Relaxed structures: TaNb3Co8

Biaxial strain was applied to TaNb3Co8 in the (0001) plane. Positive strain is tensile. Indices refer to the conventional cell of the ordered crystal (R3m). On the cubic axes of the simpler crystal in which Nb and Ta aren't told apart, (0001) is of the type {111}. The atoms and the rest of the lattice relaxed, so that the only stress is the imposed one.

TaNb3Co8 (R3m), -2% biaxial strain in the (0001) plane, spin-polarized, relaxed in PBE (VASP):
{"group": "R3m", "cell": {"a": 4.657, "c": 23.614}, "sites": [["Co", "3a", 0, 0, 0.1873], ["Co", "3a", 0, 0, 0.6875], ["Co", "9b", 0.0006, 0.5003, 0.4378], ["Co", "9b", 0.1672, 0.3344, 0.2706], ["Nb", "3a", 0, 0, 0.0001], ["Nb", "3a", 0, 0, 0.3748], ["Nb", "3a", 0, 0, 0.8767], ["Ta", "3a", 0, 0, 0.4986]]}

TaNb3Co8 (R3m), -1% biaxial strain in the (0001) plane, spin-polarized, relaxed in PBE (VASP):
{"group": "R3m", "cell": {"a": 4.704, "c": 23.437}, "sites": [["Co", "3a", 0, 0, 0.1874], ["Co", "3a", 0, 0, 0.6875], ["Co", "9b", 0.001, 0.5005, 0.4379], ["Co", "9b", 0.1674, 0.3349, 0.2705], ["Nb", "3a", 0, 0, 0.001], ["Nb", "3a", 0, 0, 0.3738], ["Nb", "3a", 0, 0, 0.8768], ["Ta", "3a", 0, 0, 0.4985]]}

TaNb3Co8 (R3m), +1% biaxial strain in the (0001) plane, spin-polarized, relaxed in PBE (VASP):
{"group": "R3m", "cell": {"a": 4.799, "c": 23.117}, "sites": [["Co", "3a", 0, 0, 0.3125], ["Co", "3a", 0, 0, 0.8126], ["Co", "9b", 0.002, 0.501, 0.063], ["Co", "9b", 0.1674, 0.3347, 0.8953], ["Nb", "3a", 0, 0, 0.1235], ["Nb", "3a", 0, 0, 0.6273], ["Nb", "3a", 0, 0, 0.998], ["Ta", "3a", 0, 0, 0.5012]]}

TaNb3Co8 (R3m), +2% biaxial strain in the (0001) plane, spin-polarized, relaxed in PBE (VASP):
{"group": "R3m", "cell": {"a": 4.847, "c": 22.963}, "sites": [["Co", "3a", 0, 0, 0.1874], ["Co", "3a", 0, 0, 0.6876], ["Co", "9b", 0.0014, 0.5007, 0.4381], ["Co", "9b", 0.1677, 0.3353, 0.2703], ["Nb", "3a", 0, 0, 0.0022], ["Nb", "3a", 0, 0, 0.3724], ["Nb", "3a", 0, 0, 0.8761], ["Ta", "3a", 0, 0, 0.4992]]}

TaNb3Co8 (R3m), +2% biaxial strain in the (0001) plane, other dimensions held, spin-polarized, relaxed in PBE (VASP):
{"group": "R3m", "cell": {"a": 4.847, "c": 23.272}, "sites": [["Co", "3a", 0, 0, 0.1874], ["Co", "3a", 0, 0, 0.6875], ["Co", "9b", 0.0015, 0.5008, 0.4381], ["Co", "9b", 0.1677, 0.3354, 0.2702], ["Nb", "3a", 0, 0, 0.0023], ["Nb", "3a", 0, 0, 0.3723], ["Nb", "3a", 0, 0, 0.8766], ["Ta", "3a", 0, 0, 0.4988]]}
